Relaxed structures: KLaRu2O6

In KLaRu2O6, every K atom was replaced by Na or Rb. Each began in the structure of KLaRu2O6, and the atoms and the lattice relaxed within its symmetry.

RbLaRu2O6 (P4/mmm), held on the lattice of KLaRu2O6, spin-polarized, relaxed in PBE (GPAW):
{"group": "P4/mmm", "cell": {"a": 4.001, "c": 7.717}, "sites": [["La", "1a", 0, 0, 0], ["O", "1c", 0.5, 0.5, 0], ["O", "1d", 0.5, 0.5, 0.5], ["O", "4i", 0, 0.5, 0.2187], ["Rb", "1b", 0, 0, 0.5], ["Ru", "2h", 0.5, 0.5, 0.2558]]}
